Tetragonal CuInSn2P4 from first principles

The starting structure is that of MgGeP2 (I-42d), with Mg replaced by equal parts of Cu and In and Ge replaced by Sn in one ordered arrangement.

Method
We optimised the atoms and lattice with plane-wave PBEsol in GPAW, keeping the symmetry. We then ran mBJ (VASP) on the result. For comparison we relaxed it with the machine-learned potential PET-OMAD-S.

Computing times, on virtual CPUs of a shared server
Method | k-points | One run
PBEsol (GPAW) | 6×6×6 | 4 min on 2 CPUs
mBJ (VASP) | 6×6×6 | not given
PET-OMAD-S | n/a | under 1 s on 1 CPU
One run is the wall time to compute the 8-atom cell from scratch, at fixed geometry with those k-points, plus any analysis of its bands, orbitals and charges, which differs between methods.

The formation energy's elemental references include orthorhombic P.

Structure
The crystal is tetragonal (I-4). Its primitive cell in extended XYZ format, in Å:
8
Lattice="-2.847 5.6917 -2.847 2.847 5.6917 2.847 2.847 -5.6917 -2.847" pbc="T T T"
P 1.322 7.003 -1.305
P 1.525 1.312 -1.542
P 4.152 -1.312 -1.525
P -1.305 4.38 -1.322
Cu 0 5.692 0
In 2.847 2.846 0
Sn 0 0 0
Sn 0 2.846 -2.847

In has 4 P at 2.55 Å; Cu has 4 P at 2.27 Å; Sn has 4 P at 2.53 Å.

Properties
Property | PBEsol | mBJ | PET-OMAD-S
Band gap (eV) | 0.18 | 0.82 | n/a
Formation energy (eV/atom) | −0.124 | n/a | −0.112
Volume per atom (Å³) | 23.07 | n/a | 23.06
Bulk modulus (GPa) | 74 | n/a | 71
Shear modulus (GPa) | 38 | n/a | 31
Highest TO phonon at Γ (cm⁻¹) | 346 | n/a | 340

The PBEsol gap is so narrow that the bands may be crossed or inverted.

Stability
At 0 K, PBEsol finds no imaginary vibration at the zone centre.